CuHg3Co4S8 (R-3m)

CuHg3Co4S8 was derived from AuCoS2 (R-3m) by replacing Au by Hg, then replacing 25% of the Hg by Cu in an ordered pattern.

How was it computed?
The geometry is from r2SCAN (VASP, 500 eV cutoff) under symmetry constraints. Single-point runs followed with the hybrid HSE06 (VASP). Values from PBEsol (VASP) follow a separate relaxation.

Computing times, on virtual CPUs of a shared Intel Xeon server
Method | k-points | One run
r2SCAN (VASP) | 6×6×6 | 4.5 min on 16 CPUs
PBEsol (VASP) | 6×6×6 | 3.3 min on 6 CPUs
HSE06 (VASP) | 6×6×6 | 96 min on 16 CPUs
One run is the wall time to compute the 16-atom cell from scratch, at fixed geometry with those k-points, plus any analysis of its bands, orbitals and charges, which differs between methods. HSE06 (VASP) takes its exact exchange from every second k-point along each axis.

A machine-learned potential finds that this structure, once disturbed, distorts and gains at least 6 meV per atom. The properties listed below are for a state with no moment on Co. The formation energy's elemental references include the S8 molecule. HSE06 tends to make a metal's bands too wide and its moments too large, so a GGA is often nearer to measurement. The density of states is a broadened average over interpolated bands, and can be 20% or more from the value at the Fermi level itself.

Where are the atoms?
The crystal is trigonal (R-3m). Its primitive cell in fractional coordinates:
a, b, c = 6.772, 6.772, 8.108 Å; α, β, γ = 90°, 65.32°, 120°
S 0.7686 0.8828 0.8486
S 0.7686 0.3858 0.8486
S 0.2655 0.8828 0.8486
S 0.2889 0.3944 0.8167
S 0.7111 0.6056 0.1833
S 0.7345 0.1172 0.1514
S 0.2314 0.6142 0.1514
S 0.2314 0.1172 0.1514
Co 0 0 0
Co 0 0.5 0
Co 0.5 0 0
Co 0.5 0.5 0
Cu 0.5 0.5 0.5
Hg 0.5 0 0.5
Hg 0 0.5 0.5
Hg 0 0 0.5

What does the calculation predict?
Method | Formation energy (eV/atom) | Volume per atom (Å³) | Density of states within 0.4 eV of E_F (states/eV per atom)
r2SCAN | −0.305 | 17.63 | 0.44
HSE06 | n/a | n/a | 0.35
PBEsol | −0.321 | 17.05 | 0.44

It has no band gap in r2SCAN. It has none in HSE06 either.

What is known of its stability?
At 0 K, the machine-learned potential PET-OMat-S finds it unstable, with imaginary vibration at the zone centre (down to 43i cm⁻¹).